Crystal record: MgAlScCd (I4/mmm)

MgAlScCd was built from Mg2ScZn (I4/mmm) by replacing Zn by Cd, then replacing 50% of the Mg by Al in an ordered pattern.

Structure relaxed by r2SCAN in the program VASP. Also run on that structure: LDA (GPAW). Relaxed separately: PBEsol (VASP) and r2SCAN-L (VASP).

Computing times, on virtual CPUs of a shared Intel Xeon server
Method | k-points | One run
r2SCAN (VASP) | 7×7×7 | not given
r2SCAN (GPAW) | 7×7×7 | 11 min on 4 CPUs
PBEsol (VASP) | 7×7×7 | not given
LDA (GPAW) | 7×7×7 | 6.5 min on 2 CPUs
r2SCAN-L (VASP) | 7×7×7 | not given
LAK (VASP) | 7×7×7 | not given
One run is the wall time to compute the 8-atom cell from scratch, at fixed geometry with those k-points, plus any analysis of its bands, orbitals and charges, which differs between methods.

The cell's proportions changed by 35% as it relaxed. r2SCAN-L is an orbital-free form of r2SCAN, which takes the density's Laplacian in place of the kinetic energy density. The density of states is a broadened average over interpolated bands, and can be 20% or more from the value at the Fermi level itself.

The crystal is tetragonal (I4/mmm). Its primitive cell in fractional coordinates:
a, b, c = 4.411, 4.411, 8.843 Å; α, β, γ = 104.44°, 75.56°, 90°
Mg 0.5 0 0
Mg 0 0.5 0
Al 0.37 0.63 0.2599
Al 0.63 0.37 0.7401
Sc 0.1286 0.8714 0.7428
Sc 0.8714 0.1286 0.2572
Cd 0.75 0.75 0.5
Cd 0.25 0.25 0.5

Formation energy (eV/atom): r2SCAN gives −0.212, PBEsol gives −0.216, r2SCAN-L gives −0.187
Volume per atom (Å³): r2SCAN gives 20.13, PBEsol gives 19.75, r2SCAN-L gives 19.99
Density of states within 0.4 eV of E_F (states/eV per atom): r2SCAN gives 0.41, PBEsol gives 0.45, r2SCAN-L gives 0.46, LDA gives 0.47

It has no band gap in r2SCAN, and the states at the Fermi level are mainly Sc d. The machine-learned potential PET-OMAD-S has no result, as its relaxation didn't settle in 90 steps.